Relaxed structures: TiAl2

In TiAl2, every Ti atom was replaced by Co, Ni or Cu. Each began in the structure of TiAl2, and the atoms and the lattice relaxed within its symmetry.

TiAl2 (Cmcm), relaxed in PBEsol (VASP):
{"group": "Cmcm", "cell": {"a": 3.938, "b": 12.842, "c": 3.758}, "sites": [["Al", "4c", 0, 0.078, 0.25], ["Al", "4c", 0, 0.249, 0.75], ["Ti", "4c", 0, 0.4167, 0.25]]}

NiAl2 (Cmcm), relaxed in PBEsol (VASP):
{"group": "Cmcm", "cell": {"a": 3.478, "b": 11.615, "c": 3.896}, "sites": [["Al", "4c", 0, 0.2534, 0.75], ["Al", "4c", 0, 0.4272, 0.25], ["Ni", "4c", 0, 0.0941, 0.25]]}

CuAl2 (Cmcm), relaxed in PBEsol (VASP):
{"group": "Cmcm", "cell": {"a": 3.778, "b": 11.666, "c": 3.889}, "sites": [["Al", "4c", 0, 0.2523, 0.75], ["Al", "4c", 0, 0.4224, 0.25], ["Cu", "4c", 0, 0.0843, 0.25]]}

CoAl2 (Cmcm), held on the lattice of TiAl2, relaxed in PBEsol (VASP):
{"group": "Cmcm", "cell": {"a": 3.938, "b": 12.842, "c": 3.758}, "sites": [["Al", "4c", 0, 0.0768, 0.25], ["Al", "4c", 0, 0.2518, 0.75], ["Co", "4c", 0, 0.3894, 0.25]]}
